Relaxed structures: FeTe

In strained FeTe, one Fe atom in 16 was replaced by Ga or In. All runs used one cell of 32 atoms, in which the atoms and the lattice normal to the strained plane relaxed.

FeTe (Cmme), under -2.4% of biaxial strain in the (001) plane, spin-polarized, relaxed in rev-vdW-DF2 (VASP):
{"group": "Cmme", "cell": {"a": 5.061, "b": 5.235, "c": 6.411}, "sites": [["Fe", "4a", 0.25, 0, 0], ["Te", "4g", 0, 0.25, 0.7262]]}

Ga substituting for Fe in FeTe (Cmme), under -2.4% of biaxial strain in the (001) plane, 1 in 16, spin-polarized, relaxed in rev-vdW-DF2 (VASP):
{"group": "F222", "cell": {"a": 10.121, "b": 10.47, "c": 25.905}, "sites": [["Fe", "4a", 0, 0, 0], ["Fe", "4c", 0.25, 0.25, 0.25], ["Fe", "4d", 0.25, 0.25, 0.75], ["Fe", "8e", 0.2419, 0, 0.5], ["Fe", "8f", 0, 0.2334, 0.5], ["Fe", "8g", 0, 0, 0.251], ["Fe", "8h", 0.25, 0.25, 0.5018], ["Fe", "8i", 0.25, 0.0004, 0.25], ["Fe", "8j", 0.0012, 0.25, 0.25], ["Ga", "4b", 0, 0, 0.5], ["Te", "16k", 0.1237, 0.1243, 0.8174], ["Te", "16k", 0.1246, 0.1287, 0.0658], ["Te", "16k", 0.126, 0.1256, 0.3182], ["Te", "16k", 0.139, 0.1324, 0.5739]]}

In substituting for Fe in FeTe (Cmme), under -2.4% of biaxial strain in the (001) plane, 1 in 16, spin-polarized, relaxed in rev-vdW-DF2 (VASP):
{"group": "F222", "cell": {"a": 10.121, "b": 10.47, "c": 26.071}, "sites": [["Fe", "4a", 0, 0, 0], ["Fe", "4c", 0.25, 0.25, 0.25], ["Fe", "4d", 0.25, 0.25, 0.75], ["Fe", "8e", 0.2422, 0, 0], ["Fe", "8f", 0, 0.247, 0.5], ["Fe", "8g", 0, 0, 0.2513], ["Fe", "8h", 0.25, 0.25, 0.0024], ["Fe", "8i", 0.25, 0.0012, 0.25], ["Fe", "8j", 0.0018, 0.25, 0.25], ["In", "4b", 0, 0, 0.5], ["Te", "16k", 0.1216, 0.129, 0.0688], ["Te", "16k", 0.1237, 0.1242, 0.8166], ["Te", "16k", 0.1258, 0.1253, 0.3181], ["Te", "16k", 0.1458, 0.1376, 0.573]]}
